CaSc2Ni (P4/mmm)

This crystal was derived from MgSc2Ni (P4/mmm) by replacing Mg by Ca.

How was it computed?
Structure relaxed by r2SCAN in the program VASP. Relaxed separately: PBEsol (VASP), the machine-learned potential MACE-MPA-0 and BEEF-vdW (VASP).

Computing times, on virtual CPUs of a shared Intel Xeon server
Method | k-points | One run
r2SCAN (VASP) | 13×13×6 | not given
PBEsol (VASP) | 13×13×6 | not given
BEEF-vdW (VASP) | 13×13×6 | not given
MACE-MPA-0 | n/a | under 1 s on 1 CPU
PBEsol+DMFT (w2dynamics) | 14×14×6 | 6.5 min on 8 CPUs
One run is the wall time to compute the 4-atom cell from scratch, at fixed geometry with those k-points, plus any analysis of its bands, orbitals and charges, which differs between methods. DMFT's k-points and times are for primitive cells, which can have fewer atoms, and one run covers its bands and all the iterations of its loop.

The properties listed below are for a state with no moment on Ni. The Fermi velocity is from interpolated bands, which at times puts it 10 to 20% too low. BEEF-vdW is a GGA with nonlocal correlation for dispersion forces, fitted with surface chemistry in mind. The density of states is a broadened average over interpolated bands, and can be 20% or more from the value at the Fermi level itself.

Where are the atoms?
The crystal is tetragonal (P4/mmm). Its primitive cell in JSON:
{"lattice_angstrom": [[3.2549, 0.0, 0.0], [0.0, 3.2549, 0.0], [0.0, 0.0, 8.8867]], "species": ["Ca", "Sc", "Sc", "Ni"], "fractional": [[0.5, 0.5, 0.0], [0.0, 0.0, 0.333], [0.0, 0.0, 0.667], [0.5, 0.5, 0.5]]}

What is known of its stability?
At 0 K, MACE-MPA-0 finds it unstable, with imaginary vibration in a supercell of 64 atoms (down to 26i cm⁻¹).

What does the calculation predict?
Property | Method and value
Formation energy (eV/atom) | r2SCAN gives −0.122, PBEsol gives −0.128, MACE-MPA-0 gives −0.135, BEEF-vdW gives −0.131
Volume per atom (Å³) | r2SCAN gives 23.54, PBEsol gives 22.63, MACE-MPA-0 gives 23.45, BEEF-vdW gives 23.70
Bulk modulus (GPa) | MACE-MPA-0 gives 49
Density of states at E_F (states/eV per atom) | r2SCAN gives 1.04, PBEsol gives 1.18, BEEF-vdW gives 1.19
Mean Fermi velocity (10⁵ m/s) | r2SCAN gives 3.2, PBEsol gives 2.8, BEEF-vdW gives 2.8

It has no band gap in r2SCAN, and the states at the Fermi level are mainly Sc d and Ni d. Dynamical mean-field theory (PBEsol+DMFT in w2dynamics; U = 8.5 eV and J = 0.93 eV on Ni d) describes the paramagnet at 600 K. Such results depend on U and J. The paramagnet is a Fermi liquid. It has a mass enhancement of 1.1 and no large unscreened d moment.